Relaxed structures: Hf2S

In Hf2S, one S atom in 8 was replaced by C, Te or I. All runs used one cell of 24 atoms, in which the atoms and the lattice relaxed.

C substituting for S in Hf2S (P63/mmc), 1 in 8, relaxed in r2SCAN (VASP):
{"group": "P-6m2", "cell": {"a": 6.729, "c": 11.596}, "sites": [["C", "1a", 0, 0, 0], ["Hf", "2h", "1/3", "2/3", 0.3428], ["Hf", "2i", "2/3", "1/3", 0.1514], ["Hf", "6n", 0.1561, 0.3121, 0.1398], ["Hf", "6n", 0.3329, 0.1664, 0.3491], ["S", "1b", 0, 0, 0.5], ["S", "3j", 0.5016, 0.0031, 0], ["S", "3k", 0.0041, 0.5021, 0.5]]}

C substituting for S in Hf2S (P63/mmc), 1 in 8, relaxed in PBEsol (Quantum ESPRESSO):
{"group": "P-6m2", "cell": {"a": 6.673, "c": 11.546}, "sites": [["C", "1a", 0, 0, 0], ["Hf", "2h", "1/3", "2/3", 0.3437], ["Hf", "2i", "2/3", "1/3", 0.1506], ["Hf", "6n", 0.1559, 0.3117, 0.139], ["Hf", "6n", 0.3327, 0.1664, 0.3505], ["S", "1b", 0, 0, 0.5], ["S", "3j", 0.5015, 0.003, 0], ["S", "3k", 0.005, 0.5025, 0.5]]}

Te substituting for S in Hf2S (P63/mmc), 1 in 8, relaxed in r2SCAN (VASP):
{"group": "P-6m2", "cell": {"a": 6.799, "c": 11.872}, "sites": [["Hf", "2h", "1/3", "2/3", 0.3558], ["Hf", "2i", "2/3", "1/3", 0.1496], ["Hf", "6n", 0.1742, 0.3484, 0.1582], ["Hf", "6n", 0.3339, 0.1669, 0.3508], ["S", "1b", 0, 0, 0.5], ["S", "3j", 0.0033, 0.5016, 0], ["S", "3k", 0.5018, 0.0037, 0.5], ["Te", "1a", 0, 0, 0]]}

Te substituting for S in Hf2S (P63/mmc), 1 in 8, relaxed in PBEsol (Quantum ESPRESSO):
{"group": "P-6m2", "cell": {"a": 6.734, "c": 11.834}, "sites": [["Hf", "2h", "1/3", "2/3", 0.3578], ["Hf", "2i", "2/3", "1/3", 0.1477], ["Hf", "6n", 0.175, 0.3499, 0.1578], ["Hf", "6n", 0.3341, 0.1671, 0.3519], ["S", "1b", 0, 0, 0.5], ["S", "3j", 0.0041, 0.502, 0], ["S", "3k", 0.5024, 0.0048, 0.5], ["Te", "1a", 0, 0, 0]]}

I substituting for S in Hf2S (P63/mmc), 1 in 8, relaxed in r2SCAN (VASP):
{"group": "P-6m2", "cell": {"a": 6.775, "c": 11.927}, "sites": [["Hf", "2h", "1/3", "2/3", 0.358], ["Hf", "2i", "2/3", "1/3", 0.1492], ["Hf", "6n", 0.1762, 0.3524, 0.1596], ["Hf", "6n", 0.334, 0.167, 0.3512], ["I", "1a", 0, 0, 0], ["S", "1b", 0, 0, 0.5], ["S", "3j", 0.0035, 0.5017, 0], ["S", "3k", 0.5026, 0.0051, 0.5]]}

I substituting for S in Hf2S (P63/mmc), 1 in 8, relaxed in PBEsol (Quantum ESPRESSO):
{"group": "P-6m2", "cell": {"a": 6.712, "c": 11.88}, "sites": [["Hf", "2h", "1/3", "2/3", 0.3595], ["Hf", "2i", "2/3", "1/3", 0.1473], ["Hf", "6n", 0.1767, 0.3534, 0.1588], ["Hf", "6n", 0.3341, 0.1671, 0.3524], ["I", "1a", 0, 0, 0], ["S", "1b", 0, 0, 0.5], ["S", "3j", 0.0041, 0.5021, 0], ["S", "3k", 0.503, 0.0061, 0.5]]}
